Relaxed structures: Zr3TiTe8

One point defect at a time was put into Zr3TiTe8: Te vacancy (site 1 of 4); Te vacancy (site 3 of 4); F interstitial. The perfect cell has 24 atoms. Its lattice was held, and the atoms relaxed.

Zr3TiTe8 (C2/m), relaxed in r2SCAN+D3(BJ):
{"group": "C2/m", "cell": {"a": 27.601, "b": 3.935, "c": 6.8, "beta": 104.22}, "sites": [["Te", "4i", 0.063, 0.5, 0.2188], ["Te", "4i", 0.065, 0, 0.7417], ["Te", "4i", 0.1827, 0, 0.5157], ["Te", "4i", 0.1833, 0.5, 0.0177], ["Ti", "2a", 0, 0, 0], ["Zr", "2d", 0, 0.5, 0.5], ["Zr", "4i", 0.2498, 0.5, 0.7494]]}

Zr3TiTe8 (C2/m), relaxed in rVV10:
{"group": "C2/m", "cell": {"a": 27.673, "b": 3.972, "c": 6.872, "beta": 104.28}, "sites": [["Te", "4i", 0.0639, 0.5, 0.22], ["Te", "4i", 0.066, 0, 0.7421], ["Te", "4i", 0.1816, 0, 0.5146], ["Te", "4i", 0.1823, 0.5, 0.017], ["Ti", "2a", 0, 0, 0], ["Zr", "2d", 0, 0.5, 0.5], ["Zr", "4i", 0.2497, 0.5, 0.7492]]}

A neutral Te vacancy (site 1 of 4) in Zr3TiTe8 (C2/m), 24-atom cell, relaxed in r2SCAN+D3(BJ):
23
Lattice="0 7.8691 0 1.6403 -3.9346 -6.5991 -13.8002 -1.9673 0.0632" pbc="T T T"
Te -7.115 -0.005 -6.461
Te -7.135 -3.93 -6.449
Ti -12.086 -1.609 -6.35
Ti -12.083 1.608 -6.349
Te -10.99 -3.934 -5.26
Zr -5.65 -1.969 -4.919
Te -10.441 -0.002 -4.922
Te -0.608 0.026 -4.916
Zr -5.669 1.97 -4.923
Te -0.605 3.909 -4.917
Zr -12.837 -0.001 -3.483
Te -4.199 0.007 -3.386
Te -4.181 3.927 -3.39
Zr 0.74 -1.967 -3.32
Te -7.944 -1.985 -3.153
Te -7.955 1.986 -3.149
Te -11.737 -1.931 -1.646
Zr -6.5 0 -1.628
Te -11.74 1.931 -1.646
Zr -6.462 3.935 -1.619
Te -1.446 5.903 -1.442
Te -5.01 1.959 -0.101
Te -5.025 5.91 -0.093

A neutral Te vacancy (site 1 of 4) in Zr3TiTe8 (C2/m), 24-atom cell, relaxed in rVV10:
23
Lattice="0 7.9438 0 1.6542 -3.9719 -6.6696 -13.8361 -1.986 0.084" pbc="T T T"
Te -7.17 -3.965 -6.508
Te -7.148 -0.006 -6.521
Ti -12.118 -1.664 -6.416
Ti -12.115 1.662 -6.416
Te -10.967 -3.972 -5.28
Zr -5.651 -1.987 -4.962
Te -10.496 -0.002 -4.97
Te -0.621 0.02 -4.972
Zr -5.677 1.989 -4.966
Te -0.617 3.953 -4.973
Zr -12.887 -0.001 -3.468
Te -4.178 0.011 -3.407
Te -4.161 3.962 -3.41
Zr 0.756 -1.986 -3.341
Te -7.988 -2.004 -3.181
Te -8.001 2.006 -3.176
Te -11.719 -1.954 -1.642
Zr -6.517 -0.001 -1.638
Te -11.724 1.952 -1.642
Zr -6.478 3.972 -1.628
Te -1.468 5.959 -1.462
Te -4.998 1.979 -0.093
Te -5.016 5.966 -0.083

A neutral Te vacancy (site 3 of 4) in Zr3TiTe8 (C2/m), 24-atom cell, relaxed in r2SCAN+D3(BJ):
23
Lattice="0 7.8691 0 1.6403 -3.9346 -6.5991 -13.8002 -1.9673 0.0632" pbc="T T T"
Te -7.127 -3.918 -6.423
Te -7.117 -0.015 -6.427
Te -10.977 -4.018 -5.121
Te -10.974 0.082 -5.122
Zr -5.629 -1.967 -4.898
Te -0.623 0.001 -4.87
Zr -5.669 1.967 -4.903
Te -4.192 0.008 -3.366
Te -4.18 3.927 -3.373
Te -7.936 -1.973 -3.157
Zr -12.947 -3.687 -3.054
Zr -12.943 -0.249 -3.054
Te -7.963 1.973 -3.141
Te -11.7 1.967 -1.729
Te -11.225 -1.969 -1.64
Zr -6.497 0.002 -1.614
Zr -6.477 3.934 -1.607
Te -1.434 1.947 -1.452
Te -1.437 5.923 -1.451
Ti -13.593 -1.968 -0.296
Te -5.01 1.958 -0.082
Te -5.028 5.911 -0.076
Ti -0.078 3.935 -0.024

A neutral Te vacancy (site 3 of 4) in Zr3TiTe8 (C2/m), 24-atom cell, relaxed in rVV10:
23
Lattice="0 7.9438 0 1.6542 -3.9719 -6.6696 -13.8361 -1.986 0.084" pbc="T T T"
Te -7.172 -3.963 -6.496
Te -7.161 -0.007 -6.501
Te -10.886 -4.024 -5.13
Te -10.882 0.051 -5.13
Zr -5.658 -1.986 -4.949
Te -0.624 0.001 -4.911
Zr -5.679 1.986 -4.948
Te -4.181 0.003 -3.399
Te -4.164 3.97 -3.409
Zr -12.998 -3.845 -3.154
Te -7.995 -1.992 -3.184
Zr -12.994 -0.129 -3.153
Te -8.008 1.993 -3.174
Te -11.42 -1.988 -1.677
Te -11.648 1.986 -1.696
Zr -6.517 0.001 -1.63
Zr -6.49 3.973 -1.619
Te -1.428 1.951 -1.445
Te -1.431 5.993 -1.444
Ti -13.678 -1.987 -0.116
Te -5.01 1.974 -0.072
Te -5.018 5.971 -0.07
Ti -0.033 3.972 -0.026

A neutral F interstitial in Zr3TiTe8 (C2/m), 24-atom cell, relaxed in r2SCAN+D3(BJ):
25
Lattice="0 7.8691 0 1.6403 -3.9346 -6.5991 -13.8002 -1.9673 0.0632" pbc="T T T"
Te -7.169 -3.939 -6.452
Ti -12.066 -1.952 -6.531
Te -7.194 0.005 -6.456
Ti -12.066 1.952 -6.531
Te -10.69 -3.937 -5.081
Te -0.508 -0.227 -5.042
Te -10.89 0 -4.988
Te -0.51 4.163 -5.043
Zr -5.721 -1.965 -4.919
Zr -5.709 1.967 -4.926
F -1.607 1.969 -3.81
Te -4.239 -0.006 -3.39
Zr 0.391 1.969 -3.398
Te -4.25 3.939 -3.391
Te -8.021 -1.963 -3.166
Te -8.002 1.964 -3.165
Zr -12.912 3.934 -3.193
Te -11.64 -1.845 -1.741
Te -11.637 1.844 -1.741
Zr -6.537 -0.007 -1.637
Zr -6.549 3.942 -1.633
Te -1.343 5.9 -1.45
Te -1.397 1.967 -1.145
Te -5.109 1.971 -0.11
Te -5.067 5.898 -0.101

A neutral F interstitial in Zr3TiTe8 (C2/m), 24-atom cell, relaxed in rVV10:
25
Lattice="0 7.9438 0 1.6542 -3.9719 -6.6696 -13.8361 -1.986 0.084" pbc="T T T"
Ti -12.093 -1.966 -6.585
Ti -12.094 1.965 -6.584
Te -7.2 -3.976 -6.513
Te -7.228 0.005 -6.518
Te -10.702 -3.974 -5.112
Te -0.53 -0.225 -5.094
Te -0.533 4.198 -5.095
Zr -5.727 -1.984 -4.957
Te -10.879 0 -5.027
Zr -5.712 1.986 -4.969
F -1.607 1.987 -3.847
Te -4.216 -0.006 -3.411
Zr 0.425 1.987 -3.428
Te -4.227 3.978 -3.414
Te -8.063 -1.98 -3.195
Te -8.043 1.982 -3.192
Zr -12.951 3.971 -3.201
Te -11.638 -1.873 -1.731
Te -11.635 1.872 -1.731
Zr -6.549 -0.008 -1.648
Zr -6.565 3.979 -1.641
Te -1.384 5.957 -1.475
Te -1.425 1.986 -1.168
Te -5.097 1.99 -0.101
Te -5.053 5.954 -0.089
